Crystal record: MoSi2C3 (I-4m2)

The starting structure is that of SiC (F-43m), with 1/3 of the Si replaced by Mo in one ordered arrangement.

We optimised the atoms and lattice with plane-wave PBEsol in GPAW, keeping the symmetry. For comparison we relaxed it with the machine-learned potential PET-MAD-S 1.6.

Computing times, on virtual CPUs of a shared server
Method | k-points | One run
PBEsol (GPAW) | 13×13×13 | 6.8 min on 6 CPUs
PET-MAD-S 1.6 | n/a | under 1 s on 1 CPU
One run is the wall time to compute the 6-atom cell from scratch, at fixed geometry with those k-points, plus any analysis of its bands, orbitals and charges, which differs between methods.

The density of states is a broadened average over interpolated bands, and can be 20% or more from the value at the Fermi level itself. The formation energy's elemental references include diamond-cubic C.

Property | Method and value
Formation energy (eV/atom) | PBEsol gives 0.234, PET-MAD-S 1.6 gives 0.117
Bulk modulus (GPa) | PET-MAD-S 1.6 gives 194
Density of states within 0.4 eV of E_F (states/eV per atom) | PBEsol gives 0.48

At 0 K, PET-MAD-S 1.6 finds no imaginary vibration in a supercell of 24 atoms. In PBEsol it is unstable against its elements.

data_MoSi2C3
_symmetry_space_group_name_H-M 'I-4m2'
_symmetry_Int_Tables_number 119
_cell_length_a 3.1
_cell_length_b 3.1
_cell_length_c 13.974
_cell_angle_alpha 90
_cell_angle_beta 90
_cell_angle_gamma 90
loop_
_atom_site_label
_atom_site_fract_x
_atom_site_fract_y
_atom_site_fract_z
C1 0 0 0.1562
C2 0 0 0.5
Si1 0 0.5 0.0785
Mo1 0.5 0 0.25